Relaxed structures: MgCd2ZnO4

In MgCd2ZnO4, every Zn atom was replaced by Co, Cu, Sn or Hg. Each began in the structure of MgCd2ZnO4, and the atoms and the lattice relaxed within its symmetry.

MgCd2ZnO4 (R3m), relaxed in r2SCAN (our DFT code):
{"group": "R3m", "cell": {"a": 3.368, "c": 34.05}, "sites": [["Cd", "3a", 0, 0, 0.5025], ["Cd", "3a", 0, 0, 0.7443], ["Mg", "3a", 0, 0, 0.2541], ["O", "3a", 0, 0, 0.1971], ["O", "3a", 0, 0, 0.4387], ["O", "3a", 0, 0, 0.6798], ["O", "3a", 0, 0, 0.9381], ["Zn", "3a", 0, 0, 0.9954]]}

MgCd2ZnO4 (R3m), relaxed in vdW-DF3-opt1 (Quantum ESPRESSO):
{"group": "R3m", "cell": {"a": 3.362, "c": 33.979}, "sites": [["Cd", "3a", 0, 0, 0.5024], ["Cd", "3a", 0, 0, 0.7442], ["Mg", "3a", 0, 0, 0.2543], ["O", "3a", 0, 0, 0.197], ["O", "3a", 0, 0, 0.4387], ["O", "3a", 0, 0, 0.6798], ["O", "3a", 0, 0, 0.9381], ["Zn", "3a", 0, 0, 0.9955]]}

MgCd2CoO4 (R3m), spin-polarized, not the ground state, relaxed in r2SCAN (our DFT code):
{"group": "R3m", "cell": {"a": 3.368, "c": 33.993}, "sites": [["Cd", "3a", 0, 0, 0.5023], ["Cd", "3a", 0, 0, 0.744], ["Co", "3a", 0, 0, 0.9958], ["Mg", "3a", 0, 0, 0.2542], ["O", "3a", 0, 0, 0.1972], ["O", "3a", 0, 0, 0.4386], ["O", "3a", 0, 0, 0.6793], ["O", "3a", 0, 0, 0.9386]]}

MgCd2CoO4 (R3m), spin-polarized, not the ground state, relaxed in PBEsol (our DFT code):
{"group": "R3m", "cell": {"a": 3.344, "c": 33.875}, "sites": [["Cd", "3a", 0, 0, 0.502], ["Cd", "3a", 0, 0, 0.7436], ["Co", "3a", 0, 0, 0.996], ["Mg", "3a", 0, 0, 0.2547], ["O", "3a", 0, 0, 0.1976], ["O", "3a", 0, 0, 0.4384], ["O", "3a", 0, 0, 0.6782], ["O", "3a", 0, 0, 0.9395]]}

MgCd2CuO4 (R3m), spin-polarized, relaxed in r2SCAN (our DFT code):
{"group": "R3m", "cell": {"a": 3.392, "c": 33.298}, "sites": [["Cd", "3a", 0, 0, 0.2566], ["Cd", "3a", 0, 0, 0.4969], ["Cu", "3a", 0, 0, 0.0035], ["Mg", "3a", 0, 0, 0.7439], ["O", "3a", 0, 0, 0.0614], ["O", "3a", 0, 0, 0.323], ["O", "3a", 0, 0, 0.5623], ["O", "3a", 0, 0, 0.8024]]}

MgCd2CuO4 (R3m), spin-polarized, relaxed in PBEsol (our DFT code):
{"group": "R3m", "cell": {"a": 3.374, "c": 33.283}, "sites": [["Cd", "3a", 0, 0, 0.2567], ["Cd", "3a", 0, 0, 0.4971], ["Cu", "3a", 0, 0, 0.0028], ["Mg", "3a", 0, 0, 0.7439], ["O", "3a", 0, 0, 0.0615], ["O", "3a", 0, 0, 0.323], ["O", "3a", 0, 0, 0.5623], ["O", "3a", 0, 0, 0.8027]]}

MgCd2SnO4 (R3m), unstable to distortion according to a learned potential, relaxed in PBEsol (our DFT code):
{"group": "R3m", "cell": {"a": 3.465, "c": 36.055}, "sites": [["Cd", "3a", 0, 0, 0.5025], ["Cd", "3a", 0, 0, 0.7526], ["Mg", "3a", 0, 0, 0.2467], ["O", "3a", 0, 0, 0.1925], ["O", "3a", 0, 0, 0.4419], ["O", "3a", 0, 0, 0.6908], ["O", "3a", 0, 0, 0.9289], ["Sn", "3a", 0, 0, 0.9941]]}

MgCd2HgO4 (R3m), relaxed in r2SCAN (our DFT code):
{"group": "R3m", "cell": {"a": 3.468, "c": 35.427}, "sites": [["Cd", "3a", 0, 0, 0.5028], ["Cd", "3a", 0, 0, 0.7504], ["Hg", "3a", 0, 0, 0.9929], ["Mg", "3a", 0, 0, 0.2489], ["O", "3a", 0, 0, 0.1941], ["O", "3a", 0, 0, 0.4415], ["O", "3a", 0, 0, 0.6894], ["O", "3a", 0, 0, 0.9299]]}

MgCd2HgO4 (R3m), relaxed in PBEsol (our DFT code):
{"group": "R3m", "cell": {"a": 3.465, "c": 35.21}, "sites": [["Cd", "3a", 0, 0, 0.5028], ["Cd", "3a", 0, 0, 0.7505], ["Hg", "3a", 0, 0, 0.993], ["Mg", "3a", 0, 0, 0.2492], ["O", "3a", 0, 0, 0.1938], ["O", "3a", 0, 0, 0.4414], ["O", "3a", 0, 0, 0.6893], ["O", "3a", 0, 0, 0.93]]}

MgCd2HgO4 (R3m), relaxed in vdW-DF3-opt1 (Quantum ESPRESSO):
{"group": "R3m", "cell": {"a": 3.459, "c": 35.34}, "sites": [["Cd", "3a", 0, 0, 0.2496], ["Cd", "3a", 0, 0, 0.4973], ["Hg", "3a", 0, 0, 0.0072], ["Mg", "3a", 0, 0, 0.7509], ["O", "3a", 0, 0, 0.0702], ["O", "3a", 0, 0, 0.3106], ["O", "3a", 0, 0, 0.5585], ["O", "3a", 0, 0, 0.8059]]}

MgCd2SnO4 (R3m), held on the lattice of MgCd2ZnO4, relaxed in r2SCAN (our DFT code):
{"group": "R3m", "cell": {"a": 3.368, "c": 34.048}, "sites": [["Cd", "3a", 0, 0, 0.5037], ["Cd", "3a", 0, 0, 0.7522], ["Mg", "3a", 0, 0, 0.2486], ["O", "3a", 0, 0, 0.1938], ["O", "3a", 0, 0, 0.4419], ["O", "3a", 0, 0, 0.6898], ["O", "3a", 0, 0, 0.9279], ["Sn", "3a", 0, 0, 0.992]]}

MgCd2SnO4 (R3m), held on the lattice of MgCd2ZnO4, relaxed in PBEsol (our DFT code):
{"group": "R3m", "cell": {"a": 3.366, "c": 33.925}, "sites": [["Cd", "3a", 0, 0, 0.5035], ["Cd", "3a", 0, 0, 0.7523], ["Mg", "3a", 0, 0, 0.2486], ["O", "3a", 0, 0, 0.1934], ["O", "3a", 0, 0, 0.4417], ["O", "3a", 0, 0, 0.6897], ["O", "3a", 0, 0, 0.9282], ["Sn", "3a", 0, 0, 0.9926]]}
